Orthorhombic Na2LiTlI4 from first principles

This crystal was derived from Na3TlI4 (Cmmm) by replacing 33.3% of the Na by Li in an ordered pattern.

We optimised the atoms and lattice with plane-wave r2SCAN in our DFT code, keeping the symmetry. We then ran the hybrid HSE06 (our DFT code) on the result. For comparison we relaxed it with PBEsol (VASP) and the machine-learned potential PET-MAD-S 1.6+D3(BJ).

Computing times, on virtual CPUs of a shared AMD EPYC server
Method | k-points | One run
r2SCAN (our DFT code) | 3×3×5 | 37 s on 1 CPU
PBEsol (VASP) | 3×3×5 | not given
r2SCAN+D3(BJ) (our DFT code) | 3×3×5 | 21 s on 1 CPU
MGGAC (VASP) | 3×3×5 | not given
HSE06 (our DFT code) | 2×2×3 | 33 s on 1 CPU
DD-r2SCANH (our DFT code) | 2×2×3 | 60 s on 1 CPU
PET-MAD-S 1.6+D3(BJ) | n/a | under 1 s on 1 CPU
One run is the wall time to compute the 8-atom cell from scratch, at fixed geometry with those k-points, plus any analysis of its bands, orbitals and charges, which differs between methods. One run of DD-r2SCANH (our DFT code) leaves out the run for its permittivity.

Spin-orbit coupling is left out of the properties listed below, though the crystal holds I and Tl. The formation energy's elemental references include the I2 molecule.

Band gap (eV): r2SCAN gives 3.24, HSE06 gives 3.55, PBEsol gives 2.62
Formation energy (eV/atom): r2SCAN gives −1.374, PBEsol gives −1.224, PET-MAD-S 1.6+D3(BJ) gives −1.457
Volume per atom (Å³): r2SCAN gives 34.61, PBEsol gives 32.98, PET-MAD-S 1.6+D3(BJ) gives 32.95
Mean static permittivity: r2SCAN gives 13.8, PBEsol gives 12.8
Bulk modulus (GPa): PBEsol gives 19, PET-MAD-S 1.6+D3(BJ) gives 19
Harmonic-mean electron mass (m_e): r2SCAN gives 0.414, PBEsol gives 0.365

In r2SCAN the gap is indirect; the valence edge is mainly I p and Tl s; the conduction edge is mainly Tl p. The hybrid DD-r2SCANH in our DFT code disagrees on the band gap, giving 4.50 eV.

At 0 K, r2SCAN finds no imaginary vibration at the zone centre.

The crystal is orthorhombic, Cmmm (No. 65), with a = 9.342 Å, b = 13.049 Å, c = 4.542 Å. Its sites are Li 2a (0, 0, 0); Na 4f (1/4, 1/4, 1/2); I 4h (0.221, 0, 1/2), 4i (0, 0.2356, 0); Tl 2b (0, 1/2, 0). Na has 6 I at 3.26 to 3.27 Å; Li has 6 I at 3.07 Å; Tl has 6 I at 3.45 to 3.46 Å.